Relaxed structures: Ir2CoPt

Films of Ir2CoPt with (11-20) faces were cut to different thicknesses. Each has the bulk's composition, and bare surfaces. The in-plane lattice was held at the bulk's, and all atoms relaxed.

The (11-20) surface of Ir2CoPt (R3m), 4.0 Å film, spin-polarized, relaxed in PBEsol:
12
Lattice="8.7743 -0.0002 0 -0.8251 4.587 0 0 0 15.6915" pbc="T T F"
Pt 2.003 1.111 6.519
Ir 4.493 0.001 6.594
Ir 6.043 3.477 6.617
Co -0.408 2.34 6.704
Co 0.04 0.023 7.846
Ir 6.497 1.187 7.846
Ir 4.04 2.287 7.846
Pt 1.554 3.397 7.846
Co -0.408 2.34 8.987
Ir 4.493 0.001 9.097
Ir 6.043 3.477 9.074
Pt 2.003 1.111 9.173

The (11-20) surface of Ir2CoPt (R3m), 4.0 Å film, spin-polarized, relaxed in r2SCAN:
12
Lattice="8.8643 0.0087 0 -0.8289 4.6081 0 0 0 15.6915" pbc="T T F"
Pt 2.01 1.144 6.535
Ir 6.096 3.486 6.616
Ir 3.729 4.61 6.58
Co -0.394 2.33 6.704
Co 0.027 0.027 7.846
Ir 6.548 1.193 7.846
Ir 4.091 2.308 7.846
Pt 1.578 3.435 7.846
Co -0.394 2.33 8.988
Ir 6.096 3.486 9.075
Ir 3.729 4.61 9.111
Pt 2.01 1.144 9.156

The (11-20) surface of Ir2CoPt (R3m), 5.4 Å film, spin-polarized, relaxed in PBEsol:
16
Lattice="8.7743 -0.0002 0 -0.8251 4.587 0 0 0 17.0368" pbc="T T F"
Pt 1.921 1.112 6.522
Ir 6.098 3.484 6.717
Ir 3.672 4.559 6.666
Co -0.397 2.339 6.788
Ir 4.032 2.257 7.618
Ir 6.478 1.184 7.69
Pt 1.575 3.414 7.745
Co 0.037 0.049 7.826
Co -0.373 2.346 9.216
Pt 1.989 1.122 9.288
Ir 6.073 3.485 9.354
Ir 3.628 4.559 9.409
Co 0.022 0.052 10.255
Ir 6.513 1.198 10.327
Ir 4.086 2.273 10.363
Pt 1.517 3.409 10.511

The (11-20) surface of Ir2CoPt (R3m), 6.7 Å film, spin-polarized, relaxed in PBEsol:
20
Lattice="8.7743 -0.0002 0 -0.8251 4.587 0 0 0 18.3822" pbc="T T F"
Pt 1.97 1.135 6.527
Ir 4.498 0.002 6.62
Ir 6.087 3.478 6.652
Co -0.395 2.301 6.777
Pt 1.553 3.425 7.747
Co 0.02 0.01 7.844
Ir 6.492 1.187 7.784
Ir 4.055 2.296 7.761
Ir 4.466 0.017 9.191
Pt 1.947 1.124 9.191
Co -0.394 2.31 9.191
Ir 6.073 3.467 9.191
Co 0.02 0.01 10.537
Ir 6.493 1.187 10.599
Ir 4.055 2.296 10.62
Pt 1.553 3.425 10.634
Co -0.395 2.302 11.607
Ir 6.087 3.479 11.73
Ir 4.498 0.002 11.762
Pt 1.969 1.135 11.855

The (11-20) surface of Ir2CoPt (R3m), 6.7 Å film, spin-polarized, relaxed in r2SCAN (doubtful):
20
Lattice="8.8643 0.0087 0 -0.8289 4.6081 0 0 0 18.3822" pbc="T T F"
Pt 1.985 1.154 6.512
Ir 4.554 0.01 6.613
Ir 6.137 3.504 6.644
Co -0.389 2.294 6.766
Ir 4.095 2.304 7.744
Pt 1.578 3.45 7.733
Ir 6.549 1.198 7.78
Co -0.787 4.602 7.777
Ir 4.515 0.024 9.191
Pt 1.954 1.131 9.191
Co -0.402 2.359 9.192
Ir 6.144 3.486 9.191
Ir 6.549 1.198 10.602
Ir 4.095 2.304 10.639
Pt 1.578 3.45 10.648
Co -0.787 4.601 10.603
Co -0.39 2.296 11.617
Ir 6.137 3.504 11.738
Ir 4.554 0.01 11.769
Pt 1.982 1.153 11.869

The (11-20) surface of Ir2CoPt (R3m), 8.1 Å film, spin-polarized, relaxed in PBEsol:
24
Lattice="8.7743 -0.0002 0 -0.8251 4.587 0 0 0 19.7276" pbc="T T F"
Pt 1.994 1.145 6.509
Ir 4.508 0.006 6.618
Ir 6.064 3.471 6.655
Co -0.398 2.299 6.791
Pt 1.549 3.432 7.744
Co 0.032 0.004 7.842
Ir 6.493 1.179 7.84
Ir 4.052 2.292 7.826
Ir 4.463 0.011 9.202
Pt 1.934 1.13 9.195
Co -0.399 2.317 9.206
Ir 6.101 3.466 9.201
Co 0.013 0.023 10.522
Ir 6.513 1.172 10.526
Ir 4.05 2.304 10.526
Pt 1.521 3.424 10.533
Co -0.38 2.298 11.885
Ir 6.081 3.473 11.887
Ir 3.639 4.586 11.901
Pt 1.961 1.139 11.983
Co 0.014 0.006 12.937
Ir 6.476 1.177 13.072
Ir 4.095 2.299 13.109
Pt 1.581 3.438 13.218

The (11-20) surface of Ir2CoPt (R3m), 8.1 Å film, spin-polarized, relaxed in r2SCAN (doubtful):
24
Lattice="8.8643 0.0087 0 -0.8289 4.6081 0 0 0 19.7276" pbc="T T F"
Pt 2.044 1.163 6.473
Ir 4.572 0.012 6.612
Ir 6.113 3.482 6.637
Co -0.384 2.281 6.778
Pt 1.574 3.453 7.717
Co 0.034 0.009 7.776
Ir 6.56 1.198 7.842
Ir 4.091 2.302 7.812
Ir 4.502 0.018 9.195
Pt 1.935 1.134 9.185
Co -0.404 2.358 9.201
Ir 6.149 3.479 9.189
Co 0.01 0.054 10.526
Ir 6.564 1.175 10.538
Ir 4.088 2.322 10.533
Pt 1.52 3.438 10.543
Ir 6.146 3.502 11.885
Ir 3.677 4.606 11.915
Pt 1.989 1.149 12.011
Co -0.381 2.313 11.951
Co -0.799 4.585 12.949
Ir 6.527 1.178 13.09
Ir 4.158 2.316 13.115
Pt 1.63 3.468 13.255
